Computed properties of HfZr2TaS8 (P3m1)

This crystal was built from ZrS2 (P-3m1) by making a 4 + 4 superlattice of Zr and Hf (0001) planes, then replacing 50% of the Hf by Ta in an ordered pattern.

How was it computed?
The geometry is from PBE+D3(BJ) (VASP, 450 eV cutoff) under symmetry constraints.

Computing times, on virtual CPUs of a shared server
Method | k-points | One run
PBE+D3(BJ) (VASP) | 11×11×1 | 5.9 min on 8 CPUs
r2SCAN (VASP) | 11×11×1 | 30 min on 12 CPUs
One run is the wall time to compute the 24-atom cell from scratch, at fixed geometry with those k-points, plus any analysis of its bands, orbitals and charges, which differs between methods.

The density of states is a broadened average over interpolated bands, and can be 20% or more from the value at the Fermi level itself. The formation energy's elemental references include the S8 molecule.

Where are the atoms?
The crystal is trigonal (P3m1). Its primitive cell in extended XYZ format, in Å:
24
Lattice="3.5472 0 0 -1.7736 3.0719 0 0 0 45.8764" pbc="T T T"
S 1.774 1.024 4.252
S 1.774 1.024 9.977
S 1.774 1.024 15.643
S 1.774 1.024 21.397
S 1.774 1.024 27.175
S 1.774 1.024 32.953
S 1.774 1.024 38.723
S 1.774 1.024 44.465
S 0 2.048 1.482
S 0 2.048 7.208
S 0 2.048 12.871
S 0 2.048 18.598
S 0 2.048 24.402
S 0 2.048 30.18
S 0 2.048 35.957
S 0 2.048 41.729
Ta 0 0 0.034
Ta 0 0 11.424
Hf 0 0 5.73
Hf 0 0 17.124
Zr 0 0 22.902
Zr 0 0 28.678
Zr 0 0 34.454
Zr 0 0 40.222

What does the calculation predict?
Method | Formation energy (eV/atom) | Volume per atom (Å³) | Density of states within 0.4 eV of E_F (states/eV per atom)
PBE+D3(BJ) | −1.514 | 20.83 | 0.21

It has no band gap in PBE+D3(BJ), and the states at the Fermi level are mainly Ta d.

What is known of its stability?
Its PBE+D3(BJ) energy of mixing from HfZrS4 and ZrTaS4 in the P-3m1 structure is +8 meV/atom.